Relaxed structures: MgAg

Hydrostatic pressure was applied to MgAg. The atoms and the lattice relaxed at each pressure.

MgAg (Pm-3m), relaxed in PBE+D3 (CP2K):
{"group": "Pm-3m", "cell": {"a": 3.346}, "sites": [["Ag", "1a", 0, 0, 0], ["Mg", "1b", 0.5, 0.5, 0.5]]}

MgAg (Pm-3m), at 4 GPa, relaxed in PBE (Quantum ESPRESSO):
{"group": "Pm-3m", "cell": {"a": 3.275}, "sites": [["Ag", "1a", 0, 0, 0], ["Mg", "1b", 0.5, 0.5, 0.5]]}

MgAg (Pm-3m), at 4 GPa, relaxed in SCAN (VASP):
{"group": "Pm-3m", "cell": {"a": 3.223}, "sites": [["Ag", "1a", 0, 0, 0], ["Mg", "1b", 0.5, 0.5, 0.5]]}

MgAg (Pm-3m), at 4 GPa, relaxed in PBE+D3 (CP2K):
{"group": "Pm-3m", "cell": {"a": 3.274}, "sites": [["Ag", "1a", 0, 0, 0], ["Mg", "1b", 0.5, 0.5, 0.5]]}

MgAg (Pm-3m), at 8 GPa, relaxed in PBE (Quantum ESPRESSO):
{"group": "Pm-3m", "cell": {"a": 3.227}, "sites": [["Ag", "1a", 0, 0, 0], ["Mg", "1b", 0.5, 0.5, 0.5]]}

MgAg (Pm-3m), at 8 GPa, relaxed in SCAN (VASP):
{"group": "Pm-3m", "cell": {"a": 3.182}, "sites": [["Ag", "1a", 0, 0, 0], ["Mg", "1b", 0.5, 0.5, 0.5]]}

MgAg (Pm-3m), at 8 GPa, relaxed in PBE+D3 (CP2K):
{"group": "Pm-3m", "cell": {"a": 3.219}, "sites": [["Ag", "1a", 0, 0, 0], ["Mg", "1b", 0.5, 0.5, 0.5]]}

MgAg (Pm-3m), at 12 GPa, relaxed in PBE (Quantum ESPRESSO):
{"group": "Pm-3m", "cell": {"a": 3.188}, "sites": [["Ag", "1a", 0, 0, 0], ["Mg", "1b", 0.5, 0.5, 0.5]]}

MgAg (Pm-3m), at 12 GPa, relaxed in SCAN (VASP):
{"group": "Pm-3m", "cell": {"a": 3.148}, "sites": [["Ag", "1a", 0, 0, 0], ["Mg", "1b", 0.5, 0.5, 0.5]]}

MgAg (Pm-3m), at 12 GPa, relaxed in PBE+D3 (CP2K):
{"group": "Pm-3m", "cell": {"a": 3.175}, "sites": [["Ag", "1a", 0, 0, 0], ["Mg", "1b", 0.5, 0.5, 0.5]]}

MgAg (Pm-3m), at 16 GPa, relaxed in PBEsol (VASP):
{"group": "Pm-3m", "cell": {"a": 3.119}, "sites": [["Ag", "1a", 0, 0, 0], ["Mg", "1b", 0.5, 0.5, 0.5]]}

MgAg (Pm-3m), at 16 GPa, relaxed in PBE (Quantum ESPRESSO):
{"group": "Pm-3m", "cell": {"a": 3.154}, "sites": [["Ag", "1a", 0, 0, 0], ["Mg", "1b", 0.5, 0.5, 0.5]]}

MgAg (Pm-3m), at 16 GPa, relaxed in SCAN (VASP):
{"group": "Pm-3m", "cell": {"a": 3.115}, "sites": [["Ag", "1a", 0, 0, 0], ["Mg", "1b", 0.5, 0.5, 0.5]]}

MgAg (Pm-3m), at 16 GPa, relaxed in PBE+D3 (CP2K):
{"group": "Pm-3m", "cell": {"a": 3.138}, "sites": [["Ag", "1a", 0, 0, 0], ["Mg", "1b", 0.5, 0.5, 0.5]]}
